Orthorhombic Sr2Ni3AuZn4 from first principles

This crystal was derived from SrAu2Zn2 (I4/mmm) by replacing 75% of the Au by Ni in an ordered pattern.

We optimised the atoms and lattice with plane-wave r2SCAN, keeping the symmetry. For comparison we relaxed it with the hybrid HSE06, PBEsol and the machine-learned potential MACE-MPA-0.

Computing times, on virtual CPUs of a shared AMD EPYC server
Method | k-points | One run
r2SCAN | 5×5×5 | 83 s on 1 CPU
PBEsol | 5×5×5 | 43 s on 1 CPU
r2SCAN+rVV10 | 5×5×5 | 52 s on 1 CPU
HSE06 | 5×5×5 | 1.7 min on 4 CPUs
MACE-MPA-0 | n/a | under 1 s on 1 CPU
One run is the wall time to compute the 10-atom cell from scratch, at fixed geometry with those k-points, plus any analysis of its bands, orbitals and charges, which differs between methods.

The properties listed below are for a state with no moment on Ni. HSE06 tends to make a metal's bands too wide and its moments too large, so a GGA is often nearer to measurement. The density of states is a broadened average over interpolated bands, and can be 20% or more from the value at the Fermi level itself.

data_Sr2Ni3AuZn4
_symmetry_space_group_name_H-M 'Amm2'
_symmetry_Int_Tables_number 38
_cell_length_a 5.987
_cell_length_b 5.976
_cell_length_c 10.265
_cell_angle_alpha 90
_cell_angle_beta 90
_cell_angle_gamma 90
loop_
_atom_site_label
_atom_site_fract_x
_atom_site_fract_y
_atom_site_fract_z
Zn1 0.2294 0.2306 0.2444
Sr1 0 0 0.9924
Sr2 0.5 0 0.5056
Ni1 0.5 0 0.1301
Ni2 0 0 0.6223
Ni3 0 0 0.3933
Au1 0.5 0 0.8787

Property | r2SCAN | HSE06 | PBEsol | MACE-MPA-0
Formation energy (eV/atom) | −0.237 | −0.210 | −0.223 | −0.262
Volume per atom (Å³) | 18.36 | 18.87 | 17.93 | 19.17
Bulk modulus (GPa) | n/a | n/a | 82 | 65
Density of states within 0.4 eV of E_F (states/eV per atom) | 0.50 | 0.37 | 0.52 | n/a
Shear modulus (GPa) | n/a | n/a | 26 | 24
Debye temperature from elasticity (K) | n/a | n/a | 241 | 230

It has no band gap in r2SCAN. It has none in HSE06 either.

At 0 K, r2SCAN finds no imaginary vibration at the zone centre.